Relaxed structures: La3InO6

In La3InO6, one In atom in 4 was replaced by Fe, Cd or Pb. All runs used one cell of 40 atoms, in which the atoms and the lattice relaxed.

La3InO6 (Cmc21), relaxed in HSE06:
{"group": "Cmc2_1", "cell": {"a": 9.449, "b": 11.885, "c": 5.825}, "sites": [["In", "4a", 0, 0.3127, 0.9311], ["La", "4a", 0, 0.1031, 0.4999], ["La", "8b", 0.1959, 0.3935, 0.4564], ["O", "4a", 0, 0.2832, 0.2742], ["O", "4a", 0, 0.467, 0.7679], ["O", "8b", 0.1593, 0.2358, 0.7426], ["O", "8b", 0.1595, 0.0135, 0.2264]]}

La3InO6 (Cmc21), relaxed in PBEsol:
{"group": "Cmc2_1", "cell": {"a": 9.388, "b": 11.81, "c": 5.796}, "sites": [["In", "4a", 0, 0.3147, 0.9323], ["La", "4a", 0, 0.1034, 0.501], ["La", "8b", 0.1958, 0.3935, 0.4569], ["O", "4a", 0, 0.2821, 0.2768], ["O", "4a", 0, 0.47, 0.7633], ["O", "8b", 0.1592, 0.0132, 0.2274], ["O", "8b", 0.1603, 0.2363, 0.7409]]}

La3InO6 (Cmc21), relaxed in r2SCAN:
{"group": "Cmc2_1", "cell": {"a": 9.466, "b": 11.904, "c": 5.842}, "sites": [["In", "4a", 0, 0.314, 0.932], ["La", "4a", 0, 0.1034, 0.4998], ["La", "8b", 0.1959, 0.3934, 0.4566], ["O", "4a", 0, 0.2824, 0.2742], ["O", "4a", 0, 0.4681, 0.7657], ["O", "8b", 0.1594, 0.0135, 0.2265], ["O", "8b", 0.1594, 0.2365, 0.7429]]}

La3InO6 (Cmc21), relaxed in r2SCAN+rVV10:
{"group": "Cmc2_1", "cell": {"a": 9.427, "b": 11.854, "c": 5.828}, "sites": [["In", "4a", 0, 0.3149, 0.9325], ["La", "4a", 0, 0.1037, 0.5], ["La", "8b", 0.1957, 0.3934, 0.4566], ["O", "4a", 0, 0.2817, 0.2742], ["O", "4a", 0, 0.4693, 0.7646], ["O", "8b", 0.1594, 0.0136, 0.2269], ["O", "8b", 0.1598, 0.237, 0.7428]]}

Fe substituting for In in La3InO6 (Cmc21), 1 in 4, spin-polarized, relaxed in HSE06:
40
Lattice="-9.4359 0 0 4.718 -5.9393 5.7957 4.718 5.934 5.7903" pbc="T T T"
O -4.718 -0.568 1.281
O -7.939 -0.142 1.59
O -1.497 -0.142 1.59
La 0 1.243 2.931
La -6.548 -1.267 3.117
La -2.888 -1.267 3.117
In -4.718 2.238 3.287
O -4.718 -2.584 4.207
O -4.718 0.379 4.187
O -1.519 -2.801 4.376
O 1.519 -2.801 4.376
O -3.216 3.139 4.381
O 3.216 3.139 4.381
O 0 3.384 4.392
O -1.507 0.149 4.482
O 1.507 0.149 4.482
La 0 -1.23 5.797
La 4.718 4.72 5.795
La -1.859 -4.673 6.039
La 1.859 -4.673 6.039
La -2.851 1.272 6.034
La 2.851 1.272 6.034
In 4.718 -2.217 6.2
Fe 0 3.65 6.266
O 0 -3.407 7.078
O 4.718 -0.38 7.137
O 4.718 2.587 7.084
O -1.424 2.822 7.211
O 1.424 2.822 7.211
O -3.218 -3.129 7.313
O 3.218 -3.129 7.313
O -1.513 -0.163 7.387
O 1.513 -0.163 7.387
La 0 1.222 8.674
La 2.899 -1.263 8.987
La 6.537 -1.263 8.987
In 4.718 2.233 9.079
O 4.718 0.411 10.027
O 1.501 0.162 10.274
O 7.935 0.162 10.274

Fe substituting for In in La3InO6 (Cmc21), 1 in 4, spin-polarized, relaxed in PBEsol:
40
Lattice="-9.3714 0 0 4.6857 -5.9017 5.7642 4.6857 5.8927 5.7551" pbc="T T T"
O -4.686 -0.541 1.288
O -7.889 -0.136 1.576
O -1.482 -0.136 1.576
La 0 1.242 2.912
La -6.503 -1.262 3.093
La -2.868 -1.262 3.093
In -4.686 2.2 3.261
O -4.686 -2.58 4.167
O -4.686 0.341 4.192
O -1.518 -2.789 4.361
O 1.518 -2.789 4.361
O -1.496 0.14 4.449
O 1.496 0.14 4.449
O -3.184 3.111 4.364
O 3.184 3.111 4.364
O 0 3.346 4.366
La 0 -1.23 5.758
La -4.686 4.685 5.753
La -1.844 -4.647 6.004
La 1.844 -4.647 6.004
La -2.833 1.262 5.996
La 2.833 1.262 5.996
In 4.686 -2.18 6.158
Fe 0 3.639 6.225
O 0 -3.374 7.023
O 4.686 2.582 7.026
O 4.686 -0.341 7.12
O -1.417 2.81 7.175
O 1.417 2.81 7.175
O -3.187 -3.104 7.282
O 3.187 -3.104 7.282
O -1.503 -0.161 7.339
O 1.503 -0.161 7.339
La 0 1.217 8.617
La 2.883 -1.258 8.938
La 6.488 -1.258 8.938
In 4.686 2.193 9.017
O 4.686 0.374 9.995
O 1.486 0.157 10.208
O 7.885 0.157 10.208

Fe substituting for In in La3InO6 (Cmc21), 1 in 4, spin-polarized, relaxed in r2SCAN:
40
Lattice="-9.4506 0 0 4.7253 -5.9494 5.8132 4.7253 5.9415 5.8051" pbc="T T T"
O -4.725 -0.556 1.284
O -7.953 -0.142 1.595
O -1.498 -0.142 1.595
La 0 1.251 2.943
La -6.56 -1.273 3.123
La -2.891 -1.273 3.123
In -4.725 2.227 3.291
O -4.725 -2.598 4.218
O -4.725 0.367 4.211
O -1.522 -2.815 4.387
O 1.522 -2.815 4.387
O -3.219 3.134 4.391
O 3.219 3.134 4.391
O 0 3.377 4.409
O -1.51 0.146 4.494
O 1.51 0.146 4.494
La 0 -1.239 5.814
La 4.725 4.723 5.811
La -2.856 1.273 6.049
La 2.856 1.273 6.049
La -1.86 -4.683 6.057
La 1.86 -4.683 6.057
In 4.725 -2.207 6.213
Fe 0 3.664 6.28
O 0 -3.404 7.098
O 4.725 2.601 7.102
O 4.725 -0.367 7.165
O -1.426 2.834 7.23
O 1.426 2.834 7.23
O -3.222 -3.126 7.333
O 3.222 -3.126 7.333
O -1.516 -0.165 7.407
O 1.516 -0.165 7.407
La 0 1.226 8.699
La 2.905 -1.268 9.013
La 6.546 -1.268 9.013
In 4.725 2.22 9.097
O 4.725 0.398 10.063
O 1.502 0.161 10.302
O 7.949 0.161 10.302

Fe substituting for In in La3InO6 (Cmc21), 1 in 4, spin-polarized, relaxed in r2SCAN+rVV10:
40
Lattice="-9.4109 0 0 4.7054 -5.9255 5.7999 4.7054 5.9155 5.7897" pbc="T T T"
O -4.705 -0.538 1.28
O -7.92 -0.142 1.591
O -1.49 -0.142 1.591
La 0 1.249 2.935
La -6.532 -1.268 3.117
La -2.879 -1.268 3.117
In -4.705 2.209 3.281
O -4.705 -2.594 4.207
O -4.705 0.353 4.208
O -1.52 -2.809 4.378
O 1.52 -2.809 4.378
O -3.202 3.115 4.38
O 3.202 3.115 4.38
O 0 3.354 4.399
O -1.503 0.145 4.481
O 1.503 0.145 4.481
La 0 -1.238 5.8
La 4.705 4.7 5.794
La -1.848 -4.668 6.044
La 1.848 -4.668 6.044
La -2.846 1.267 6.034
La 2.846 1.267 6.034
In 4.705 -2.192 6.195
Fe 0 3.656 6.261
O 0 -3.382 7.082
O 4.705 2.596 7.084
O 4.705 -0.353 7.152
O -1.423 2.828 7.211
O 1.423 2.828 7.211
O -3.205 -3.11 7.315
O 3.205 -3.11 7.315
O -1.51 -0.167 7.388
O 1.51 -0.167 7.388
La 0 1.222 8.677
La 2.894 -1.265 8.99
La 6.517 -1.265 8.99
In 4.705 2.201 9.071
O 4.705 0.383 10.042
O 1.494 0.159 10.274
O 7.916 0.159 10.274

Cd substituting for In in La3InO6 (Cmc21), 1 in 4, spin-polarized, relaxed in HSE06:
40
Lattice="-9.5021 0 0 4.7511 -5.9654 5.8368 4.7511 5.9392 5.8102" pbc="T T T"
O -4.751 -0.284 1.49
O -7.992 -0.156 1.595
O -1.51 -0.156 1.595
La 0 1.227 2.934
La -6.65 -1.331 3.146
La -2.852 -1.331 3.146
In -4.751 2.276 3.262
O -4.751 0.285 3.834
O 0 3.384 4.083
O -4.751 -2.593 4.244
O -1.501 -2.829 4.442
O 1.501 -2.829 4.442
O -3.249 3.109 4.41
O 3.249 3.109 4.41
O -1.518 0.159 4.524
O 1.518 0.159 4.524
La 0 -1.225 5.833
La 4.751 4.721 5.836
La -1.892 -4.658 6.099
La 1.892 -4.658 6.099
La -2.844 1.282 6.128
La 2.844 1.282 6.128
In 4.751 -2.232 6.236
Cd 0 3.594 6.164
O 4.751 -0.33 7.04
O 0 -3.346 7.109
O 4.751 2.578 7.161
O -3.238 -3.139 7.324
O 3.238 -3.139 7.324
O -1.517 -0.185 7.438
O 1.517 -0.185 7.438
O -1.558 2.746 7.407
O 1.558 2.746 7.407
La 0 1.211 8.752
La 2.885 -1.301 9.025
La 6.617 -1.301 9.025
In 4.751 2.187 9.156
O 4.751 0.355 10.131
O 1.514 0.131 10.352
O 7.989 0.131 10.352

Cd substituting for In in La3InO6 (Cmc21), 1 in 4, spin-polarized, relaxed in PBEsol:
40
Lattice="-9.4073 0 0 4.7036 -5.9009 5.7922 4.7036 5.8922 5.7834" pbc="T T T"
O -4.704 -0.276 1.47
O -7.917 -0.153 1.57
O -1.491 -0.153 1.57
La 0 1.226 2.886
La -6.542 -1.284 3.118
La -2.866 -1.284 3.118
In -4.704 2.155 3.273
O 0 3.324 4.073
O -4.704 -2.572 4.19
O -4.704 0.336 4.286
O -1.499 -2.794 4.405
O 1.499 -2.794 4.405
O -3.203 3.093 4.381
O 3.203 3.093 4.381
O -1.499 0.151 4.463
O 1.499 0.151 4.463
La 0 -1.228 5.774
La -4.704 4.675 5.766
La -1.837 -4.644 6.041
La 1.837 -4.644 6.041
La -2.842 1.277 6.05
La 2.842 1.277 6.05
Cd 0 3.723 6.139
In 4.704 -2.177 6.181
O 0 -3.308 7.082
O 4.704 2.574 7.074
O 4.704 -0.343 7.163
O -3.19 -3.111 7.269
O 3.19 -3.111 7.269
O -1.497 -0.167 7.356
O 1.497 -0.167 7.356
O -1.549 2.749 7.369
O 1.549 2.749 7.369
La 0 1.23 8.662
La 2.864 -1.279 8.938
La 6.544 -1.279 8.938
In 4.704 2.177 9.069
O 4.704 0.345 10.063
O 1.498 0.142 10.261
O 7.91 0.142 10.261

Cd substituting for In in La3InO6 (Cmc21), 1 in 4, spin-polarized, relaxed in r2SCAN:
40
Lattice="-9.5121 0 0 4.7561 -5.9705 5.8405 4.7561 5.9511 5.8208" pbc="T T T"
O -4.756 -0.299 1.518
O -8 -0.159 1.591
O -1.513 -0.159 1.591
La 0 1.234 2.931
La -6.651 -1.33 3.147
La -2.861 -1.33 3.147
In -4.756 2.262 3.277
O -4.756 0.314 4.02
O 0 3.378 4.094
O -4.756 -2.6 4.241
O -1.502 -2.841 4.437
O 1.502 -2.841 4.437
O -3.247 3.121 4.414
O 3.247 3.121 4.414
O -1.518 0.156 4.517
O 1.518 0.156 4.517
La 0 -1.233 5.834
La 4.756 4.728 5.836
La -1.888 -4.672 6.099
La 1.888 -4.672 6.099
La -2.855 1.287 6.112
La 2.855 1.287 6.112
In 4.756 -2.219 6.236
Cd 0 3.668 6.173
O 0 -3.352 7.125
O 4.756 -0.335 7.11
O 4.756 2.59 7.16
O -3.239 -3.137 7.325
O 3.239 -3.137 7.325
O -1.519 -0.179 7.432
O 1.519 -0.179 7.432
O -1.56 2.766 7.405
O 1.56 2.766 7.405
La 0 1.225 8.749
La 2.892 -1.295 9.024
La 6.62 -1.295 9.024
In 4.756 2.18 9.155
O 4.756 0.349 10.161
O 1.515 0.142 10.354
O 7.997 0.142 10.354

Cd substituting for In in La3InO6 (Cmc21), 1 in 4, spin-polarized, relaxed in r2SCAN+rVV10:
40
Lattice="-9.4706 0 0 4.7353 -5.9445 5.8222 4.7353 5.9274 5.8047" pbc="T T T"
O -4.735 -0.291 1.525
O -7.964 -0.159 1.583
O -1.507 -0.159 1.583
La 0 1.232 2.917
La -6.619 -1.322 3.139
La -2.852 -1.322 3.139
In -4.735 2.238 3.27
O -4.735 0.316 4.08
O 0 3.354 4.085
O -4.735 -2.593 4.227
O -1.498 -2.834 4.422
O 1.498 -2.834 4.422
O -3.229 3.107 4.4
O 3.229 3.107 4.4
O -1.512 0.154 4.498
O 1.512 0.154 4.498
La 0 -1.232 5.814
La 4.735 4.706 5.814
La -1.876 -4.656 6.078
La 1.876 -4.656 6.078
La -2.848 1.282 6.086
La 2.848 1.282 6.086
In 4.735 -2.199 6.214
Cd 0 3.679 6.153
O 0 -3.335 7.106
O 4.735 -0.327 7.116
O 4.735 2.587 7.136
O -3.221 -3.119 7.302
O 3.221 -3.119 7.302
O -1.513 -0.178 7.403
O 1.513 -0.178 7.403
O -1.555 2.763 7.38
O 1.555 2.763 7.38
La 0 1.224 8.717
La 2.882 -1.287 8.993
La 6.589 -1.287 8.993
In 4.735 2.162 9.122
O 4.735 0.337 10.139
O 1.507 0.146 10.317
O 7.963 0.146 10.317

Pb substituting for In in La3InO6 (Cmc21), 1 in 4, spin-polarized, relaxed in HSE06:
40
Lattice="-9.4593 0 0 4.7296 -5.9304 5.8353 4.7296 5.9739 5.8795" pbc="T T T"
O -4.73 -0.277 1.545
O -7.941 -0.179 1.59
O -1.518 -0.179 1.59
La 0 1.205 2.892
La -6.59 -1.248 3.214
La -2.87 -1.248 3.214
In -4.73 2.22 3.336
O 0 3.321 4.037
O -4.73 -2.558 4.251
O -1.496 -2.792 4.429
O 1.496 -2.792 4.429
O -4.73 0.431 4.378
O -3.229 3.154 4.444
O 3.229 3.154 4.444
O -1.512 0.178 4.533
O 1.512 0.178 4.533
La 0 -1.201 5.86
La -4.73 4.735 5.867
La -1.86 -4.653 6.089
La 1.86 -4.653 6.089
La -2.886 1.284 6.114
La 2.886 1.284 6.114
Pb 0 3.837 6.234
In 4.73 -2.2 6.254
O 0 -3.326 7.176
O 4.73 -0.377 7.23
O 4.73 2.589 7.197
O -3.207 -3.127 7.311
O 3.207 -3.127 7.311
O -1.513 2.834 7.417
O 1.513 2.834 7.417
O -1.503 -0.126 7.452
O 1.503 -0.126 7.452
La 0 1.258 8.8
La 2.86 -1.247 9.016
La 6.599 -1.247 9.016
In 4.73 2.258 9.202
O 4.73 0.426 10.174
O 1.509 0.193 10.385
O 7.95 0.193 10.385

Pb substituting for In in La3InO6 (Cmc21), 1 in 4, spin-polarized, relaxed in PBEsol:
40
Lattice="-9.3989 0 0 4.6995 -5.8911 5.8076 4.6995 5.9285 5.8456" pbc="T T T"
O -7.891 -0.177 1.575
O -4.699 -0.206 1.575
O -1.508 -0.177 1.575
La 0 1.2 2.868
La -6.547 -1.241 3.195
La -2.852 -1.241 3.195
In -4.699 2.155 3.302
O 0 3.287 4.014
O -4.699 -2.562 4.214
O -1.494 -2.78 4.415
O 1.494 -2.78 4.415
O -4.699 0.375 4.39
O -3.204 3.114 4.422
O 3.204 3.114 4.422
O -1.5 0.174 4.502
O 1.5 0.174 4.502
La 0 -1.198 5.821
La -4.699 4.691 5.823
La -1.847 -4.621 6.057
La 1.847 -4.621 6.057
La -2.867 1.274 6.081
La 2.867 1.274 6.081
In 4.699 -2.157 6.213
Pb 0 3.845 6.192
O 0 -3.28 7.122
O 4.699 2.582 7.143
O 4.699 -0.341 7.228
O -3.181 -3.1 7.284
O 3.181 -3.1 7.284
O -1.49 -0.124 7.407
O 1.49 -0.124 7.407
O -1.517 2.818 7.385
O 1.517 2.818 7.385
La 0 1.249 8.747
La 2.84 -1.249 8.965
La 6.559 -1.249 8.965
In 4.699 2.207 9.145
O 4.699 0.377 10.151
O 1.498 0.18 10.324
O 7.9 0.18 10.324

Pb substituting for In in La3InO6 (Cmc21), 1 in 4, spin-polarized, relaxed in r2SCAN:
40
Lattice="-9.4752 0 0 4.7376 -5.938 5.8538 4.7376 5.979 5.8955" pbc="T T T"
O -7.954 -0.181 1.593
O -4.738 -0.239 1.571
O -1.521 -0.181 1.593
La 0 1.208 2.898
La -6.601 -1.252 3.224
La -2.874 -1.252 3.224
In -4.738 2.192 3.336
O 0 3.313 4.051
O -4.738 -2.577 4.264
O -1.498 -2.804 4.44
O 1.498 -2.804 4.44
O -4.738 0.407 4.406
O -1.514 0.179 4.545
O 1.514 0.179 4.545
O -3.236 3.142 4.451
O 3.236 3.142 4.451
La 0 -1.207 5.877
La -4.738 4.732 5.881
La -1.863 -4.656 6.107
La 1.863 -4.656 6.107
La -2.889 1.287 6.132
La 2.889 1.287 6.132
Pb 0 3.864 6.247
In 4.738 -2.184 6.266
O 0 -3.313 7.197
O 4.738 2.601 7.217
O -3.213 -3.122 7.331
O 3.213 -3.122 7.331
O 4.738 -0.363 7.267
O -1.518 2.846 7.438
O 1.518 2.846 7.438
O -1.505 -0.126 7.473
O 1.505 -0.126 7.473
La 0 1.262 8.827
La 2.863 -1.255 9.041
La 6.612 -1.255 9.041
In 4.738 2.24 9.223
O 4.738 0.408 10.214
O 1.512 0.189 10.415
O 7.963 0.189 10.415

Pb substituting for In in La3InO6 (Cmc21), 1 in 4, spin-polarized, relaxed in r2SCAN+rVV10:
40
Lattice="-9.4357 0 0 4.7179 -5.9132 5.839 4.7179 5.9523 5.8787" pbc="T T T"
O -7.92 -0.183 1.585
O -4.718 -0.212 1.581
O -1.516 -0.183 1.585
La 0 1.203 2.887
La -6.572 -1.247 3.216
La -2.864 -1.247 3.216
In -4.718 2.162 3.32
O 0 3.287 4.054
O -4.718 -2.577 4.254
O -1.495 -2.799 4.428
O 1.495 -2.799 4.428
O -4.718 0.385 4.406
O -3.222 3.118 4.436
O 3.222 3.118 4.436
O -1.507 0.179 4.53
O 1.507 0.179 4.53
La 0 -1.205 5.86
La -4.718 4.707 5.861
La -1.854 -4.637 6.091
La 1.854 -4.637 6.091
La -2.877 1.282 6.116
La 2.877 1.282 6.116
In 4.718 -2.163 6.246
Pb 0 3.865 6.226
O 0 -3.288 7.178
O 4.718 2.598 7.196
O -3.198 -3.103 7.314
O 3.198 -3.103 7.314
O 4.718 -0.35 7.26
O -1.512 2.84 7.414
O 1.512 2.84 7.414
O -1.498 -0.127 7.451
O 1.498 -0.127 7.451
La 0 1.258 8.801
La 2.852 -1.253 9.017
La 6.583 -1.253 9.017
In 4.718 2.218 9.194
O 4.718 0.391 10.194
O 1.506 0.186 10.384
O 7.93 0.186 10.384
